Relaxed structures: SrTiO3

One point defect at a time was put into SrTiO3: O vacancy; O interstitial. The perfect cell has 40 atoms. Its lattice was held, and the atoms relaxed.

A neutral O vacancy in SrTiO3 (Pm-3m), 40-atom cell, relaxed in r2SCAN:
{"group": "P4/mmm", "cell": {"a": 7.814, "c": 7.814}, "sites": [["O", "1b", 0, 0, 0.5], ["O", "1c", 0.5, 0.5, 0], ["O", "1d", 0.5, 0.5, 0.5], ["O", "2e", 0, 0.5, 0.5], ["O", "2f", 0, 0.5, 0], ["O", "8s", 0, 0.2455, 0.2372], ["O", "8t", 0.2498, 0.5, 0.251], ["Sr", "4j", 0.2573, 0.2573, 0], ["Sr", "4k", 0.2555, 0.2555, 0.5], ["Ti", "2g", 0, 0, 0.2603], ["Ti", "2h", 0.5, 0.5, 0.2508], ["Ti", "4i", 0, 0.5, 0.2469]]}

A neutral O vacancy in SrTiO3 (Pm-3m), 40-atom cell, relaxed in r2SCAN+rVV10:
{"group": "P4/mmm", "cell": {"a": 7.794, "c": 7.794}, "sites": [["O", "1b", 0, 0, 0.5], ["O", "1c", 0.5, 0.5, 0], ["O", "1d", 0.5, 0.5, 0.5], ["O", "2e", 0, 0.5, 0.5], ["O", "2f", 0, 0.5, 0], ["O", "8s", 0, 0.2456, 0.237], ["O", "8t", 0.2498, 0.5, 0.2511], ["Sr", "4j", 0.2573, 0.2573, 0], ["Sr", "4k", 0.2553, 0.2553, 0.5], ["Ti", "2g", 0, 0, 0.2597], ["Ti", "2h", 0.5, 0.5, 0.2509], ["Ti", "4i", 0, 0.5, 0.2469]]}

A neutral O interstitial in SrTiO3 (Pm-3m), 40-atom cell, spin-polarized, relaxed in r2SCAN:
{"group": "P4/mmm", "cell": {"a": 7.814, "c": 7.814}, "sites": [["O", "1c", 0.5, 0.5, 0], ["O", "4l", 0, 0.2395, 0], ["O", "4m", 0, 0.2482, 0.5], ["O", "4n", 0.2161, 0.5, 0], ["O", "4o", 0.2471, 0.5, 0.5], ["O", "8r", 0.2511, 0.2511, 0.2505], ["Sr", "2g", 0, 0, 0.2434], ["Sr", "2h", 0.5, 0.5, 0.29], ["Sr", "4i", 0, 0.5, 0.25], ["Ti", "4j", 0.2492, 0.2492, 0], ["Ti", "4k", 0.2466, 0.2466, 0.5]]}

A neutral O interstitial in SrTiO3 (Pm-3m), 40-atom cell, spin-polarized, relaxed in r2SCAN+rVV10:
{"group": "P4/mmm", "cell": {"a": 7.794, "c": 7.794}, "sites": [["O", "1c", 0.5, 0.5, 0], ["O", "4l", 0, 0.2394, 0], ["O", "4m", 0, 0.2481, 0.5], ["O", "4n", 0.2158, 0.5, 0], ["O", "4o", 0.2469, 0.5, 0.5], ["O", "8r", 0.2513, 0.2513, 0.2505], ["Sr", "2g", 0, 0, 0.2435], ["Sr", "2h", 0.5, 0.5, 0.29], ["Sr", "4i", 0, 0.5, 0.2502], ["Ti", "4j", 0.2494, 0.2494, 0], ["Ti", "4k", 0.2466, 0.2466, 0.5]]}
